Relaxed structures: TiSi

The outermost plane of Si on both faces of a (110) film of TiSi was replaced by B, N or Ge. The film has 8 atoms in its cell. They relaxed, at the in-plane lattice that an earlier step gave it.

A (110) film of TiSi, about 7 Å thick, relaxed in PBE (VASP):
8
Lattice="3.6034 0 0 0 5.096 0 0 0 18.4024" pbc="T T F"
Si 1.802 0 6.257
Ti 1.802 2.548 6.786
Ti 0 0 8.154
Si 0 2.548 8.465
Si 1.802 0 9.937
Ti 1.802 2.548 10.248
Ti 0 0 11.616
Si 0 2.548 12.146

A (110) film of TiSi, about 7 Å thick, with B for the outermost Si, relaxed in PBE (VASP):
8
Lattice="3.6034 0 0 0 5.096 0 0 0 18.9099" pbc="T T F"
B 1.802 0 7.05
Ti 1.802 2.548 7.352
Ti 0 0 8.164
Si 0 2.548 8.988
Si 1.802 0 9.922
Ti 1.802 2.548 10.746
Ti 0 0 11.558
B 0 2.548 11.86

A (110) film of TiSi, about 7 Å thick, with N for the outermost Si, relaxed in PBE (VASP):
8
Lattice="3.6034 0 0 0 5.096 0 0 0 18.9099" pbc="T T F"
N 1.802 0 7.205
Ti 1.802 2.548 7.388
Ti 0 0 7.994
Si 0 2.548 8.923
Si 1.802 0 9.987
Ti 1.802 2.548 10.916
Ti 0 0 11.522
N 0 2.548 11.705

A (110) film of TiSi, about 7 Å thick, with Ge for the outermost Si, relaxed in PBE (VASP):
8
Lattice="3.6034 0 0 0 5.096 0 0 0 18.9099" pbc="T T F"
Ge 1.802 0 6.383
Ti 1.802 2.548 6.994
Ti 0 0 8.464
Si 0 2.548 8.679
Si 1.802 0 10.231
Ti 1.802 2.548 10.446
Ti 0 0 11.916
Ge 0 2.548 12.527
